Relaxed structures: CuGaO2

In CuGaO2, every Cu atom was replaced by Ag or Au. Each began in the structure of CuGaO2, and the atoms and the lattice relaxed within its symmetry.

CuGaO2 (P63/mmc), relaxed in rev-vdW-DF2 (CP2K):
{"group": "P6_3/mmc", "cell": {"a": 3.011, "c": 11.589}, "sites": [["Cu", "2c", "1/3", "2/3", 0.25], ["Ga", "2a", 0, 0, 0], ["O", "4f", "1/3", "2/3", 0.0881]]}

AuGaO2 (P63/mmc), relaxed in PBEsol (VASP):
{"group": "P6_3/mmc", "cell": {"a": 3.001, "c": 12.289}, "sites": [["Au", "2c", "1/3", "2/3", 0.25], ["Ga", "2a", 0, 0, 0], ["O", "4f", "1/3", "2/3", 0.081]]}

AuGaO2 (P63/mmc), relaxed in LDA (Quantum ESPRESSO):
{"group": "P6_3/mmc", "cell": {"a": 2.965, "c": 12.205}, "sites": [["Au", "2c", "1/3", "2/3", 0.25], ["Ga", "2a", 0, 0, 0], ["O", "4f", "1/3", "2/3", 0.0811]]}

AuGaO2 (P63/mmc), relaxed in rev-vdW-DF2 (CP2K):
{"group": "P6_3/mmc", "cell": {"a": 3.036, "c": 12.452}, "sites": [["Au", "2c", "1/3", "2/3", 0.25], ["Ga", "2a", 0, 0, 0], ["O", "4f", "1/3", "2/3", 0.0808]]}
